Relaxed structures: InAlN2

Films of InAlN2 with (110) faces were cut to different thicknesses. Each has the bulk's composition, and bare surfaces. Indices refer to the conventional cell of the ordered crystal (I-42d). The in-plane lattice was held at the bulk's, and all atoms relaxed.

The (110) surface of InAlN2 (I-42d), 5.0 Å film, relaxed in PBE (VASP):
12
Lattice="5.7242 -0.0001 0 -1.7912 5.4367 0 0 0 16.6864" pbc="T T F"
N 0.207 2.083 6.478
In 5.58 0.069 6.716
N 1.941 4.573 6.804
Al 1.831 2.767 6.906
N 2.886 1.861 8.167
In -0.869 2.699 8.343
Al 1.125 5.397 8.343
N -0.689 4.832 8.52
Al 5.635 0.114 9.78
N 2.163 4.881 9.882
In 1.855 2.834 9.971
N 0.053 1.87 10.209

The (110) surface of InAlN2 (I-42d), 6.7 Å film, relaxed in PBE (VASP):
16
Lattice="5.7242 -0.0001 0 -1.7912 5.4367 0 0 0 18.3639" pbc="T T F"
N 0.198 2.115 6.488
In 5.607 0.091 6.777
N 1.965 4.594 6.818
Al 1.818 2.796 6.936
N 2.87 1.87 8.163
In -0.876 2.726 8.282
Al 1.107 5.404 8.291
N -0.714 4.869 8.502
N 2.148 4.868 9.862
In 1.986 2.726 10.082
Al -1.755 5.404 10.073
N 0.008 1.87 10.201
Al 4.68 2.796 11.428
N -0.897 4.594 11.546
In 2.745 0.091 11.586
N 3.06 2.115 11.876

The (110) surface of InAlN2 (I-42d), 8.4 Å film, relaxed in PBE (VASP):
20
Lattice="5.7242 -0.0001 0 -1.7912 5.4367 0 0 0 20.0414" pbc="T T F"
N 0.179 2.11 6.479
In 5.588 0.089 6.769
N 1.949 4.589 6.818
Al 1.799 2.792 6.92
N 2.856 1.866 8.156
In -0.88 2.713 8.309
Al 1.097 5.396 8.302
N -0.723 4.86 8.497
N 2.131 4.877 9.86
In 1.987 2.703 10.021
Al -1.761 5.415 10.021
N -0.033 1.887 10.182
N -0.909 4.603 11.545
Al -0.849 2.706 11.739
In 1.081 5.423 11.733
N 3.054 2.14 11.886
Al 1.844 2.855 13.122
N 0.184 2.149 13.223
In 5.598 0.101 13.272
N 1.985 4.607 13.562

The (110) surface of InAlN2 (I-42d), 10.1 Å film, relaxed in PBE (VASP):
24
Lattice="5.7242 -0.0001 0 -1.7912 5.4367 0 0 0 21.719" pbc="T T F"
N 0.179 2.123 6.484
In 5.589 0.101 6.771
N 1.95 4.601 6.817
Al 1.799 2.804 6.924
N 2.856 1.878 8.154
In -0.882 2.724 8.308
Al 1.093 5.411 8.294
N -0.723 4.87 8.498
N 2.133 4.884 9.85
In 1.993 2.71 10.04
Al -1.759 5.421 10.029
N -0.025 1.89 10.179
N -0.92 4.608 11.54
Al -0.863 2.702 11.69
In 1.097 5.428 11.679
N 3.029 2.166 11.869
N 0.172 2.151 13.221
In 0.013 0.006 13.411
Al 1.989 2.693 13.425
N 1.961 4.597 13.565
Al 2.695 0.085 14.795
N 2.846 1.883 14.902
In 4.694 2.819 14.948
N -0.717 4.841 15.235
